Relaxed structures: BaScTe3

In BaScTe3, a fraction x of the Ba atoms was replaced by Sr. Every composition used one cell of 10 atoms with 2 of these sites, and the atoms and the lattice relaxed.

BaScTe3 (C2/m), relaxed in optB88-vdW (CP2K) (doubtful: it relaxed to a cell whose proportions differ from the given one's by over 8%):
{"group": "C2/m", "cell": {"a": 15.549, "b": 5.941, "c": 8.515, "beta": 102.82}, "sites": [["Ba", "4i", 0.1292, 0, 0.3455], ["Sc", "4i", 0.153, 0.5, 0.9061], ["Te", "4i", 0.0427, 0.5, 0.1696], ["Te", "4i", 0.1479, 0.5, 0.5751], ["Te", "4i", 0.1629, 0, 0.9421]]}

BaSrSc2Te6 (Cm), relaxed in optB88-vdW (CP2K):
{"group": "Cm", "cell": {"a": 15.696, "b": 5.808, "c": 8.47, "beta": 102.4}, "sites": [["Ba", "2a", 0.1309, 0, 0.3478], ["Sc", "2a", 0.153, 0.5, 0.9062], ["Sc", "2a", 0.3482, 0, 0.0961], ["Sr", "2a", 0.3632, 0.5, 0.6621], ["Te", "2a", 0.0395, 0.5, 0.1622], ["Te", "2a", 0.1535, 0.5, 0.5771], ["Te", "2a", 0.1656, 0, 0.9461], ["Te", "2a", 0.3369, 0.5, 0.0523], ["Te", "2a", 0.3527, 0, 0.4312], ["Te", "2a", 0.4566, 0, 0.8189]]}

SrScTe3 (C2/m), relaxed in r2SCAN (our DFT code):
{"group": "C2/m", "cell": {"a": 15.895, "b": 5.712, "c": 8.387, "beta": 102.7}, "sites": [["Sc", "4i", 0.1508, 0.5, 0.9016], ["Sr", "4i", 0.1395, 0, 0.3423], ["Te", "4i", 0.0407, 0.5, 0.1701], ["Te", "4i", 0.15, 0.5, 0.5658], ["Te", "4i", 0.1666, 0, 0.9517]]}
